Relaxed structures: PtMoO4

The Pt and Mo atoms of PtMoO4 were arranged in different patterns on the sites that they share. All patterns used one cell of 24 atoms with 8 of these sites, and the atoms and the lattice relaxed.

PtMoO4 (Pnc2), relaxed in r2SCAN (VASP):
{"group": "Pnc2", "cell": {"a": 5.404, "b": 4.651, "c": 5.599}, "sites": [["Mo", "2a", 0, 0, 0.6612], ["O", "4c", 0.1104, 0.2403, 0.3666], ["O", "4c", 0.3177, 0.7207, 0.1207], ["Pt", "2b", 0.5, 0, 0.36]]}

PtMoO4 (Pnc2), relaxed in PBEsol (VASP):
{"group": "Pnc2", "cell": {"a": 5.233, "b": 4.646, "c": 5.58}, "sites": [["Mo", "2a", 0, 0, 0.1467], ["O", "4c", 0.1194, 0.75, 0.3724], ["O", "4c", 0.3209, 0.2311, 0.121], ["Pt", "2b", 0.5, 0, 0.8621]]}

PtMoO4 (P21212), relaxed in r2SCAN (VASP):
{"group": "P2_12_12", "cell": {"a": 4.514, "b": 5.178, "c": 5.704}, "sites": [["Mo", "2b", 0, 0.5, 0.3946], ["O", "4c", 0.2336, 0.665, 0.145], ["O", "4c", 0.2454, 0.1712, 0.3786], ["Pt", "2a", 0, 0, 0.1079]]}

PtMoO4 (P21212), relaxed in PBEsol (VASP):
{"group": "P2_12_12", "cell": {"a": 4.506, "b": 5.125, "c": 5.702}, "sites": [["Mo", "2a", 0, 0, 0.6089], ["O", "4c", 0.2374, 0.8351, 0.8562], ["O", "4c", 0.2462, 0.3283, 0.6185], ["Pt", "2b", 0, 0.5, 0.8898]]}

PtMoO4 (P-1), relaxed in PBEsol (VASP):
{"group": "P-1", "cell": {"a": 6.765, "b": 6.814, "c": 7.247, "alpha": 116.67, "beta": 112.61, "gamma": 96.14}, "sites": [["Mo", "2i", 0.0608, 0.8322, 0.875], ["Mo", "2i", 0.4492, 0.6683, 0.6279], ["O", "2i", 0.0341, 0.1218, 0.8835], ["O", "2i", 0.1157, 0.5503, 0.8904], ["O", "2i", 0.1579, 0.7346, 0.6295], ["O", "2i", 0.2169, 0.1388, 0.6009], ["O", "2i", 0.2534, 0.3396, 0.3585], ["O", "2i", 0.3555, 0.7624, 0.3935], ["O", "2i", 0.3762, 0.9862, 0.1258], ["O", "2i", 0.49, 0.4043, 0.1361], ["Pt", "2i", 0.0521, 0.7935, 0.3602], ["Pt", "2i", 0.4466, 0.7042, 0.1431]]}
